Relaxed structures: NaAlTe2

Biaxial strain was applied to NaAlTe2 in the (001) plane. Positive strain is tensile. The atoms and the rest of the lattice relaxed, so that the only stress is the imposed one.

NaAlTe2 (I4/mcm), -0.5% biaxial strain in the (001) plane, relaxed in PBEsol (VASP):
{"group": "I4/mcm", "cell": {"a": 8.079, "c": 6.788}, "sites": [["Al", "4b", 0, 0.5, 0.25], ["Na", "4a", 0, 0, 0.25], ["Te", "8h", 0.1778, 0.3222, 0]]}

NaAlTe2 (I4/mcm), -1% biaxial strain in the (001) plane, relaxed in PBEsol (VASP):
{"group": "I4/mcm", "cell": {"a": 8.039, "c": 6.798}, "sites": [["Al", "4b", 0, 0.5, 0.25], ["Na", "4a", 0, 0, 0.25], ["Te", "8h", 0.1784, 0.3216, 0]]}

NaAlTe2 (I4/mcm), -1.5% biaxial strain in the (001) plane, relaxed in PBEsol (VASP):
{"group": "I4/mcm", "cell": {"a": 7.998, "c": 6.808}, "sites": [["Al", "4b", 0, 0.5, 0.25], ["Na", "4a", 0, 0, 0.25], ["Te", "8h", 0.179, 0.321, 0]]}

NaAlTe2 (I4/mcm), -1.5% biaxial strain in the (001) plane, other dimensions held, relaxed in PBEsol (VASP):
{"group": "I4/mcm", "cell": {"a": 7.998, "c": 6.778}, "sites": [["Al", "4b", 0, 0.5, 0.25], ["Na", "4a", 0, 0, 0.25], ["Te", "8h", 0.1793, 0.3207, 0]]}
